Relaxed structures: Ge8SSe7

In Ge8SSe7, every Ge atom was replaced by Sn or Pb. Each began in the structure of Ge8SSe7, and the atoms and the lattice relaxed within its symmetry.

Sn8SSe7 (Cm), relaxed in rev-vdW-DF2 (VASP):
{"group": "Cm", "cell": {"a": 8.904, "b": 8.352, "c": 11.59, "beta": 90.04}, "sites": [["S", "2a", 0.1303, 0, 0.1472], ["Se", "2a", 0.1397, 0.5, 0.1438], ["Se", "2a", 0.362, 0, 0.6464], ["Se", "2a", 0.3621, 0.5, 0.6434], ["Se", "4b", 0.1129, 0.2499, 0.8573], ["Se", "4b", 0.386, 0.2483, 0.3554], ["Sn", "2a", 0.1717, 0, 0.3733], ["Sn", "2a", 0.1766, 0.5, 0.3813], ["Sn", "2a", 0.3232, 0.5, 0.881], ["Sn", "2a", 0.324, 0, 0.8842], ["Sn", "4b", 0.0728, 0.2505, 0.6188], ["Sn", "4b", 0.4336, 0.2576, 0.1183]]}

Sn8SSe7 (Cm), held on the lattice of Ge8SSe7, relaxed in rev-vdW-DF2 (VASP):
{"group": "Cm", "cell": {"a": 8.797, "b": 7.722, "c": 10.923, "beta": 90.18}, "sites": [["S", "2a", 0.3677, 0.5, 0.8584], ["Se", "2a", 0.1394, 0, 0.3608], ["Se", "2a", 0.1401, 0.5, 0.3578], ["Se", "2a", 0.3566, 0, 0.8598], ["Se", "4b", 0.1126, 0.2534, 0.6401], ["Se", "4b", 0.3892, 0.2497, 0.1388], ["Sn", "2a", 0.1686, 0, 0.114], ["Sn", "2a", 0.1698, 0.5, 0.1093], ["Sn", "2a", 0.3303, 0, 0.6125], ["Sn", "2a", 0.3377, 0.5, 0.6217], ["Sn", "4b", 0.0741, 0.2458, 0.8868], ["Sn", "4b", 0.419, 0.2502, 0.3871]]}
